Relaxed structures: MnPd14Au

One point defect at a time was put into MnPd14Au: Pd vacancy (site 2 of 5); Au-on-Pd antisite (site 3 of 5). The perfect cell has 32 atoms. Its lattice was held, and the atoms relaxed.

MnPd14Au (P4/mmm), spin-polarized, relaxed in r2SCAN:
{"group": "P4/mmm", "cell": {"a": 5.527, "c": 7.903}, "sites": [["Au", "1c", 0.5, 0.5, 0], ["Mn", "1a", 0, 0, 0], ["Pd", "1b", 0, 0, 0.5], ["Pd", "1d", 0.5, 0.5, 0.5], ["Pd", "2e", 0, 0.5, 0.5], ["Pd", "2f", 0, 0.5, 0], ["Pd", "8r", 0.2476, 0.2476, 0.2497]]}

A neutral Pd vacancy (site 2 of 5) in MnPd14Au (P4/mmm), 32-atom cell, spin-polarized, relaxed in r2SCAN:
{"group": "I4/mmm", "cell": {"a": 7.817, "c": 15.806}, "sites": [["Au", "4e", 0, 0, 0.2499], ["Mn", "4d", 0, 0.5, 0.25], ["Pd", "2a", 0, 0, 0], ["Pd", "4c", 0, 0.5, 0], ["Pd", "8f", 0.25, 0.25, 0.25], ["Pd", "8h", 0.248, 0.248, 0.5], ["Pd", "16n", 0, 0.2485, 0.3769], ["Pd", "16n", 0, 0.2538, 0.1247]]}

A neutral Pd vacancy (site 2 of 5) in MnPd14Au (P4/mmm), 32-atom cell, spin-polarized, relaxed in PBEsol:
{"group": "I4/mmm", "cell": {"a": 7.762, "c": 15.569}, "sites": [["Au", "4e", 0, 0, 0.2497], ["Mn", "4d", 0, 0.5, 0.25], ["Pd", "2a", 0, 0, 0], ["Pd", "4c", 0, 0.5, 0], ["Pd", "8f", 0.25, 0.25, 0.25], ["Pd", "8h", 0.248, 0.248, 0.5], ["Pd", "16n", 0, 0.2486, 0.3767], ["Pd", "16n", 0, 0.2541, 0.1247]]}

A neutral Au-on-Pd antisite (site 3 of 5) in MnPd14Au (P4/mmm), 32-atom cell, spin-polarized, relaxed in r2SCAN:
{"group": "Fmmm", "cell": {"a": 11.055, "b": 11.055, "c": 15.806}, "sites": [["Au", "4a", 0, 0, 0], ["Au", "8c", 0, 0.25, 0.25], ["Mn", "8d", 0.25, 0, 0.25], ["Pd", "4b", 0, 0, 0.5], ["Pd", "8e", 0.25, 0.25, 0], ["Pd", "8f", 0.25, 0.25, 0.25], ["Pd", "8g", 0.2481, 0, 0.5], ["Pd", "8h", 0, 0.2483, 0.5], ["Pd", "8i", 0, 0, 0.2499], ["Pd", "32p", 0.126, 0.1237, 0.3745], ["Pd", "32p", 0.1271, 0.1245, 0.1258]]}

A neutral Au-on-Pd antisite (site 3 of 5) in MnPd14Au (P4/mmm), 32-atom cell, spin-polarized, relaxed in PBEsol:
{"group": "Fmmm", "cell": {"a": 10.977, "b": 10.977, "c": 15.569}, "sites": [["Au", "4a", 0, 0, 0], ["Au", "8c", 0, 0.25, 0.25], ["Mn", "8d", 0.25, 0, 0.25], ["Pd", "4b", 0, 0, 0.5], ["Pd", "8e", 0.25, 0.25, 0], ["Pd", "8f", 0.25, 0.25, 0.25], ["Pd", "8g", 0.2483, 0, 0.5], ["Pd", "8h", 0, 0.2483, 0.5], ["Pd", "8i", 0, 0, 0.2501], ["Pd", "32p", 0.1262, 0.1236, 0.3744], ["Pd", "32p", 0.1271, 0.1242, 0.1261]]}
